Relaxed structures: InI

In a sheet of InI, a fraction x of the I atoms was replaced by Cl. Every composition used one cell of 16 atoms with 8 of these sites, and the atoms and the in-plane lattice relaxed.

A sheet of In8I5Cl3, unstable to distortion according to a learned potential, relaxed in PBE (GPAW):
16
Lattice="0.019 9.6348 0 -9.6348 -0.019 0 0 0 16.2969" pbc="T T F"
In -8.527 2.29 6.342
In -3.497 7.321 6.342
I -6.012 4.806 6.525
In -3.496 2.289 6.632
In -8.528 7.322 6.632
I -6.022 -0.012 6.705
I -1.195 4.815 6.705
Cl -1.204 -0.002 7.029
Cl -3.619 2.412 9.447
Cl -8.406 7.199 9.447
I -8.422 2.396 9.586
I -3.602 7.216 9.586
In -6.012 4.806 9.736
In -1.204 -0.002 9.829
In -6.022 -0.012 9.916
In -1.195 4.815 9.916

A sheet of In2ICl, relaxed in PBE (GPAW):
16
Lattice="0.0383 9.5863 0 -9.5863 -0.0383 0 0 0 16.2482" pbc="T T F"
In -8.378 2.363 6.323
In -3.566 7.175 6.323
In -3.585 2.382 6.591
In -8.359 7.156 6.591
I -5.991 -0.024 6.704
I -1.179 4.788 6.704
Cl -1.198 -0.005 6.857
Cl -5.972 4.769 6.857
Cl -3.585 2.382 9.391
Cl -8.359 7.156 9.391
I -8.378 2.363 9.544
I -3.566 7.175 9.544
In -1.198 -0.005 9.657
In -5.972 4.769 9.657
In -5.991 -0.024 9.925
In -1.179 4.788 9.925

A sheet of In4ICl3, relaxed in PBE (GPAW):
16
Lattice="0 9.2929 0 -9.2929 0 0 0 0 16.1508" pbc="T T F"
In -8.131 2.323 6.237
In -3.485 6.97 6.237
In -3.485 2.323 6.517
In -8.131 6.97 6.517
Cl -5.808 0 6.854
Cl -1.162 0 6.854
Cl -5.808 4.646 6.854
Cl -1.162 4.646 6.854
Cl -3.485 2.323 9.307
Cl -8.131 6.97 9.307
I -8.131 2.323 9.396
I -3.485 6.97 9.396
In -5.808 0 9.72
In -1.162 0 9.72
In -5.808 4.646 9.72
In -1.162 4.646 9.72
